Crystal record: Ba3La2Bi3 (P-4m2)

This crystal was built from Ba3Ca2Bi3 (P-4m2; itself made from CaBi3 by substitution) by replacing Ca by La.

Structure relaxed by PBE in the program GPAW. Relaxed separately: the machine-learned potential MACE-MPA-0.

Computing times, on virtual CPUs of a shared server
Method | k-points | One run
PBE (GPAW) | 8×8×3 | 4.3 min on 8 CPUs
r2SCAN (VASP) | 8×8×3 | not given
MACE-MPA-0 | n/a | under 1 s on 1 CPU
One run is the wall time to compute the 8-atom cell from scratch, at fixed geometry with those k-points, plus any analysis of its bands, orbitals and charges, which differs between methods.

A machine-learned potential finds that this structure, once disturbed, distorts and gains at least 66 meV per atom. The density of states is a broadened average over interpolated bands, and can be 20% or more from the value at the Fermi level itself.

Tetragonal, P-4m2 (No. 115), with a = 4.866 Å, c = 14.041 Å
La 1b (1/2, 1/2, 0), 1c (1/2, 1/2, 1/2)
Ba 2g (0, 1/2, 0.2323), 1d (0, 0, 1/2)
Bi 1a (0, 0, 0), 2g (1/2, 0, 0.3221)

Property | PBE | MACE-MPA-0
Formation energy (eV/atom) | −0.597 | −0.609
Volume per atom (Å³) | 41.56 | 43.04
Density of states at E_F (states/eV per atom) | 1.22 | n/a

It has no band gap in PBE, and the states at the Fermi level are mainly La d and Ba d.

At 0 K, MACE-MPA-0 finds a vibration that is very soft or unstable.